Relaxed structures: RuAl

In RuAl, a fraction x of the Al atoms was replaced by Ti. Every composition used one cell of 6 atoms with 3 of these sites, and the atoms and the lattice relaxed.

RuAl (R-3m), relaxed in r2SCAN (VASP):
{"group": "R-3m", "cell": {"a": 4.219, "c": 5.162}, "sites": [["Al", "3b", 0, 0, 0.5], ["Ru", "3a", 0, 0, 0]]}

RuAl (R-3m), relaxed in BEEF-vdW (VASP):
{"group": "R-3m", "cell": {"a": 4.257, "c": 5.208}, "sites": [["Al", "3b", 0, 0, 0.5], ["Ru", "3a", 0, 0, 0]]}

RuAl (R-3m), relaxed in LDA (GPAW):
{"group": "R-3m", "cell": {"a": 4.182, "c": 5.119}, "sites": [["Al", "3b", 0, 0, 0.5], ["Ru", "3a", 0, 0, 0]]}

RuAl (R-3m), relaxed in SCAN (VASP):
{"group": "R-3m", "cell": {"a": 4.196, "c": 5.137}, "sites": [["Al", "3b", 0, 0, 0.5], ["Ru", "3a", 0, 0, 0]]}

RuAl (R-3m), relaxed in AM05 (SIESTA):
{"group": "R-3m", "cell": {"a": 4.21, "c": 5.153}, "sites": [["Al", "3b", 0, 0, 0.5], ["Ru", "3a", 0, 0, 0]]}

Ru3TiAl2 (P-3m1), relaxed in BEEF-vdW (VASP):
{"group": "P-3m1", "cell": {"a": 4.307, "c": 5.22}, "sites": [["Al", "2d", "1/3", "2/3", 0.1737], ["Ru", "1a", 0, 0, 0], ["Ru", "2d", "1/3", "2/3", 0.6747], ["Ti", "1b", 0, 0, 0.5]]}

Ru3TiAl2 (P-3m1), relaxed in LDA (GPAW):
{"group": "P-3m1", "cell": {"a": 4.228, "c": 5.12}, "sites": [["Al", "2d", "1/3", "2/3", 0.1733], ["Ru", "1a", 0, 0, 0], ["Ru", "2d", "1/3", "2/3", 0.6741], ["Ti", "1b", 0, 0, 0.5]]}

Ru3TiAl2 (P-3m1), relaxed in SCAN (VASP):
{"group": "P-3m1", "cell": {"a": 4.253, "c": 5.166}, "sites": [["Al", "2d", "1/3", "2/3", 0.1722], ["Ru", "1a", 0, 0, 0], ["Ru", "2d", "1/3", "2/3", 0.675], ["Ti", "1b", 0, 0, 0.5]]}

Ru3TiAl2 (P-3m1), relaxed in AM05 (SIESTA):
{"group": "P-3m1", "cell": {"a": 4.26, "c": 5.163}, "sites": [["Al", "2d", "1/3", "2/3", 0.1724], ["Ru", "1a", 0, 0, 0], ["Ru", "2d", "1/3", "2/3", 0.674], ["Ti", "1b", 0, 0, 0.5]]}

Ru3Ti2Al (P-3m1), relaxed in r2SCAN (VASP):
{"group": "P-3m1", "cell": {"a": 4.322, "c": 5.205}, "sites": [["Al", "1b", 0, 0, 0.5], ["Ru", "1a", 0, 0, 0], ["Ru", "2d", "1/3", "2/3", 0.6731], ["Ti", "2d", "1/3", "2/3", 0.1786]]}

RuTi (R-3m), relaxed in r2SCAN (VASP):
{"group": "R-3m", "cell": {"a": 4.338, "c": 5.321}, "sites": [["Ru", "3a", 0, 0, 0], ["Ti", "3b", 0, 0, 0.5]]}

RuTi (R-3m), relaxed in BEEF-vdW (VASP):
{"group": "R-3m", "cell": {"a": 4.359, "c": 5.349}, "sites": [["Ru", "3a", 0, 0, 0], ["Ti", "3b", 0, 0, 0.5]]}

RuTi (R-3m), relaxed in LDA (GPAW):
{"group": "R-3m", "cell": {"a": 4.27, "c": 5.236}, "sites": [["Ru", "3a", 0, 0, 0], ["Ti", "3b", 0, 0, 0.5]]}

RuTi (R-3m), relaxed in AM05 (SIESTA):
{"group": "R-3m", "cell": {"a": 4.31, "c": 5.286}, "sites": [["Ru", "3a", 0, 0, 0], ["Ti", "3b", 0, 0, 0.5]]}
